Relaxed structures: Hf2ZrTiSe8

One point defect at a time was put into Hf2ZrTiSe8: Se vacancy (site 6 of 8); Se vacancy (site 8 of 8); F interstitial. The perfect cell has 36 atoms. Its lattice was held, and the atoms relaxed.

Hf2ZrTiSe8 (P3m1), relaxed in rVV10:
{"group": "P3m1", "cell": {"a": 3.756, "c": 24.585}, "sites": [["Hf", "1a", 0, 0, 0.5], ["Hf", "1a", 0, 0, 0.7533], ["Se", "1b", "1/3", "2/3", 0.1805], ["Se", "1b", "1/3", "2/3", 0.4347], ["Se", "1b", "1/3", "2/3", 0.688], ["Se", "1b", "1/3", "2/3", 0.94], ["Se", "1c", "2/3", "1/3", 0.0602], ["Se", "1c", "2/3", "1/3", 0.3129], ["Se", "1c", "2/3", "1/3", 0.5652], ["Se", "1c", "2/3", "1/3", 0.8185], ["Ti", "1a", 0, 0, 0.0001], ["Zr", "1a", 0, 0, 0.2467]]}

A neutral Se vacancy (site 6 of 8) in Hf2ZrTiSe8 (P3m1), 36-atom cell, relaxed in r2SCAN+D3(BJ):
{"group": "P31m", "cell": {"a": 6.434, "c": 24.574}, "sites": [["Hf", "3c", 0, 0.6172, 0.5031], ["Hf", "3c", 0, 0.6663, 0.7535], ["Se", "1a", 0, 0, 0.1815], ["Se", "1a", 0, 0, 0.6894], ["Se", "1a", 0, 0, 0.9411], ["Se", "2b", "1/3", "2/3", 0.1815], ["Se", "2b", "1/3", "2/3", 0.4336], ["Se", "2b", "1/3", "2/3", 0.6889], ["Se", "2b", "1/3", "2/3", 0.9411], ["Se", "3c", 0, 0.3039, 0.5633], ["Se", "3c", 0, 0.3327, 0.3119], ["Se", "3c", 0, 0.3332, 0.8172], ["Se", "3c", 0, 0.3333, 0.059], ["Ti", "3c", 0, 0.6667, 0.0001], ["Zr", "3c", 0, 0.6665, 0.2463]]}

A neutral Se vacancy (site 6 of 8) in Hf2ZrTiSe8 (P3m1), 36-atom cell, relaxed in rVV10:
{"group": "P31m", "cell": {"a": 6.505, "c": 24.585}, "sites": [["Hf", "3c", 0, 0.6175, 0.4972], ["Hf", "3c", 0, 0.6662, 0.2467], ["Se", "1a", 0, 0, 0.0601], ["Se", "1a", 0, 0, 0.312], ["Se", "1a", 0, 0, 0.8193], ["Se", "2b", "1/3", "2/3", 0.0601], ["Se", "2b", "1/3", "2/3", 0.3126], ["Se", "2b", "1/3", "2/3", 0.568], ["Se", "2b", "1/3", "2/3", 0.8193], ["Se", "3c", 0, 0.3047, 0.4356], ["Se", "3c", 0, 0.3325, 0.6867], ["Se", "3c", 0, 0.3332, 0.1818], ["Se", "3c", 0, 0.3333, 0.9399], ["Ti", "3c", 0, 0.6667, 0.9999], ["Zr", "3c", 0, 0.6665, 0.7534]]}

A neutral Se vacancy (site 8 of 8) in Hf2ZrTiSe8 (P3m1), 36-atom cell, relaxed in r2SCAN+D3(BJ):
{"group": "P31m", "cell": {"a": 6.434, "c": 24.574}, "sites": [["Hf", "3c", 0, 0.6663, 0.5002], ["Hf", "3c", 0, 0.6667, 0.7534], ["Se", "1a", 0, 0, 0.4362], ["Se", "1a", 0, 0, 0.6893], ["Se", "1a", 0, 0, 0.941], ["Se", "2b", "1/3", "2/3", 0.1791], ["Se", "2b", "1/3", "2/3", 0.4358], ["Se", "2b", "1/3", "2/3", 0.6893], ["Se", "2b", "1/3", "2/3", 0.9411], ["Se", "3c", 0, 0.3061, 0.3111], ["Se", "3c", 0, 0.3324, 0.059], ["Se", "3c", 0, 0.3332, 0.564], ["Se", "3c", 0, 0.3333, 0.8173], ["Ti", "3c", 0, 0.6667, 0.9997], ["Zr", "3c", 0, 0.6193, 0.2495]]}

A neutral Se vacancy (site 8 of 8) in Hf2ZrTiSe8 (P3m1), 36-atom cell, relaxed in rVV10:
{"group": "P31m", "cell": {"a": 6.505, "c": 24.585}, "sites": [["Hf", "3c", 0, 0.6662, 0.4996], ["Hf", "3c", 0, 0.6667, 0.2468], ["Se", "1a", 0, 0, 0.0602], ["Se", "1a", 0, 0, 0.3121], ["Se", "1a", 0, 0, 0.5648], ["Se", "2b", "1/3", "2/3", 0.0601], ["Se", "2b", "1/3", "2/3", 0.3121], ["Se", "2b", "1/3", "2/3", 0.5654], ["Se", "2b", "1/3", "2/3", 0.8221], ["Se", "3c", 0, 0.3062, 0.6877], ["Se", "3c", 0, 0.3323, 0.9399], ["Se", "3c", 0, 0.3332, 0.4346], ["Se", "3c", 0, 0.3333, 0.1816], ["Ti", "3c", 0, 0.6666, 0.0005], ["Zr", "3c", 0, 0.6187, 0.7506]]}

A neutral F interstitial in Hf2ZrTiSe8 (P3m1), 36-atom cell, relaxed in r2SCAN+D3(BJ):
{"group": "P31m", "cell": {"a": 6.434, "c": 24.574}, "sites": [["F", "1a", 0, 0, 0.6011], ["Hf", "1a", 0, 0, 0.5219], ["Hf", "1a", 0, 0, 0.7571], ["Hf", "2b", "1/3", "2/3", 0.4893], ["Hf", "2b", "1/3", "2/3", 0.7575], ["Se", "3c", 0, 0.3034, 0.4347], ["Se", "3c", 0, 0.3333, 0.1802], ["Se", "3c", 0, 0.3333, 0.9428], ["Se", "3c", 0, 0.3343, 0.6939], ["Se", "3c", 0, 0.6072, 0.56], ["Se", "3c", 0, 0.6665, 0.3102], ["Se", "3c", 0, 0.6667, 0.0603], ["Se", "3c", 0, 0.6673, 0.8218], ["Ti", "1a", 0, 0, 0.0015], ["Ti", "2b", "1/3", "2/3", 0.0015], ["Zr", "1a", 0, 0, 0.2455], ["Zr", "2b", "1/3", "2/3", 0.2455]]}

A neutral F interstitial in Hf2ZrTiSe8 (P3m1), 36-atom cell, relaxed in rVV10:
{"group": "P31m", "cell": {"a": 6.505, "c": 24.585}, "sites": [["F", "1a", 0, 0, 0.3969], ["Hf", "1a", 0, 0, 0.2434], ["Hf", "1a", 0, 0, 0.4774], ["Hf", "2b", "1/3", "2/3", 0.2427], ["Hf", "2b", "1/3", "2/3", 0.5108], ["Se", "3c", 0, 0.3036, 0.5665], ["Se", "3c", 0, 0.3333, 0.0585], ["Se", "3c", 0, 0.3334, 0.8208], ["Se", "3c", 0, 0.3349, 0.3076], ["Se", "3c", 0, 0.6071, 0.4387], ["Se", "3c", 0, 0.6666, 0.6885], ["Se", "3c", 0, 0.6667, 0.9387], ["Se", "3c", 0, 0.6677, 0.1772], ["Ti", "1a", 0, 0, 0.9986], ["Ti", "2b", "1/3", "2/3", 0.9986], ["Zr", "1a", 0, 0, 0.7545], ["Zr", "2b", "1/3", "2/3", 0.7543]]}
